Orthorhombic W2Si3C5 from first principles

The starting structure is that of SiC (F-43m), with 2/5 of the Si replaced by W in one ordered arrangement.

Method
The geometry is from r2SCAN (VASP, 520 eV cutoff) under symmetry constraints. Single-point runs followed with the hybrid HSE06 (VASP). Values from PBEsol (GPAW) and the machine-learned potential MACE-MPA-0 follow a separate relaxation.

Computing times, on virtual CPUs of a shared Intel Xeon server
Method | k-points | One run
r2SCAN (VASP) | 10×10×10 | not given
r2SCAN (GPAW) | 10×10×10 | 20 min on 8 CPUs
PBEsol (GPAW) | 10×10×10 | 5.1 min on 8 CPUs
mBEEF (VASP) | 10×10×10 | not given
TPSS (VASP) | 10×10×10 | not given
HSE06 (VASP) | 10×10×10 | not given
MACE-MPA-0 | n/a | under 1 s on 1 CPU
One run is the wall time to compute the 10-atom cell from scratch, at fixed geometry with those k-points, plus any analysis of its bands, orbitals and charges, which differs between methods. HSE06 (VASP) takes its exact exchange from every second k-point along each axis.

The formation energy's elemental references include diamond-cubic C. HSE06 tends to make a metal's bands too wide and its moments too large, so a GGA is often nearer to measurement. The density of states is a broadened average over interpolated bands, and can be 20% or more from the value at the Fermi level itself.

Properties
Method | Formation energy (eV/atom) | Volume per atom (Å³) | Bulk modulus (GPa) | Density of states at E_F (states/eV per atom)
r2SCAN | 0.291 | 11.53 | n/a | 0.37
HSE06 | n/a | n/a | n/a | 0.24
PBEsol | 0.362 | 11.41 | n/a | 0.41
MACE-MPA-0 | 0.187 | 11.57 | 198 | n/a

It has no band gap in r2SCAN, and the states at the Fermi level are mainly W d. It has none in HSE06 either.

Stability
At 0 K, MACE-MPA-0 finds no imaginary vibration in a supercell of 80 atoms. In r2SCAN it is unstable against its elements.

Structure
{"space_group": "Imm2 (No. 44)", "abc_angstrom": [3.164, 15.488, 4.704], "angles": [90, 90, 90], "sites": [["C", "2a", 0, 0, 0.9388], ["C", "4d", 0, 0.3915, 0.0193], ["C", "4d", 0, 0.2006, 0.9936], ["Si", "2b", 0, 0.5, 0.2166], ["Si", "4d", 0, 0.2936, 0.2652], ["W", "4d", 0, 0.0875, 0.2693]]}